BeGePSb (Cc)

This crystal was derived from BeSnPAs (Cc) by replacing As by Bi, then replacing Bi by Sb, then replacing Sn by Ge.

How was it computed?
The geometry is from r2SCAN (our DFT code, 500 eV cutoff) under symmetry constraints. Values from the hybrid HSE06 (our DFT code) and PBEsol (our DFT code) follow a separate relaxation.

Computing times, on virtual CPUs of a shared AMD EPYC server
Method | k-points | One run
r2SCAN (our DFT code) | 7×7×6 | 2.5 min on 1 CPU
PBEsol (our DFT code) | 7×7×6 | 93 s on 1 CPU
SCAN (VASP) | 7×7×6 | not given
LMBJ (VASP) | 7×7×6 | not given
HSE06 (our DFT code) | 7×7×6 | 86 s on 6 CPUs
HISS (our DFT code) | 7×7×6 | 93 s on 6 CPUs
One run is the wall time to compute the 8-atom cell from scratch, at fixed geometry with those k-points, plus any analysis of its bands, orbitals and charges, which differs between methods.

Spin-orbit coupling is left out of the properties listed below, though the crystal holds Sb. The formation energy's elemental references include orthorhombic P.

Where are the atoms?
The crystal is monoclinic (Cc). Its primitive cell in JSON:
{"lattice_angstrom": [[-3.9131, -3.9129, 0.0152], [-3.9131, 3.9129, 0.0152], [3.9043, 0.0, -5.516]], "species": ["Be", "Be", "P", "P", "Sb", "Sb", "Ge", "Ge"], "fractional": [[0.9138, 0.1154, 0.0], [0.1154, 0.9138, 0.5], [0.2157, 0.9923, 0.2489], [0.9923, 0.2157, 0.7489], [0.4939, 0.7734, 0.7512], [0.7734, 0.4939, 0.2512], [0.6146, 0.3304, 0.4999], [0.3304, 0.6146, 0.9999]]}

What does the calculation predict?
Property | r2SCAN | HSE06 | PBEsol
Band gap (eV) | 0.43 | 0.77 | 0.10
Formation energy (eV/atom) | −0.132 | −0.144 | −0.081
Volume per atom (Å³) | 21.06 | 20.90 | 20.72
Bulk modulus (GPa) | 72 | 74 | 72

In r2SCAN the gap is indirect; the conduction edge is mainly Sb p, Ge s and P p. The hybrid HISS in our DFT code disagrees on the band gap, giving 1.05 eV.

What is known of its stability?
At 0 K, PBEsol finds no imaginary vibration at the zone centre.